Relaxed structures: ScVSn2

Films of ScVSn2 with (100) faces were cut to different thicknesses. Each has the bulk's composition, and bare surfaces. Indices refer to the conventional cell of the ordered crystal (Pmn21). The in-plane lattice was held at the bulk's, and all atoms relaxed.

The (100) surface of ScVSn2 (Pmn21), 4.2 Å film, spin-polarized, relaxed in PBEsol:
8
Lattice="7.078 0 0 0 5.477 0 0 0 15.1203" pbc="T T F"
Sn 5.795 2.124 6.214
Sn 1.913 0.604 6.275
Sc 2.893 3.357 6.776
V 6.436 4.868 6.865
Sc 4.185 0.618 8.345
V 0.642 2.13 8.255
Sn 5.165 3.343 8.845
Sn 1.283 4.863 8.906

The (100) surface of ScVSn2 (Pmn21), 6.4 Å film, relaxed in PBEsol:
12
Lattice="7.078 0 0 0 5.477 0 0 0 17.2406" pbc="T T F"
Sn 5.634 1.908 6.221
Sc 3.216 3.545 6.275
Sn 1.907 0.793 6.398
V 6.604 5.23 7.456
Sc 4.033 0.692 8.62
V 0.272 1.615 8.62
Sn 5.005 3.41 8.62
Sn 1.732 4.194 8.62
V 6.604 5.23 9.785
Sn 1.907 0.793 10.843
Sn 5.634 1.908 11.02
Sc 3.216 3.545 10.966
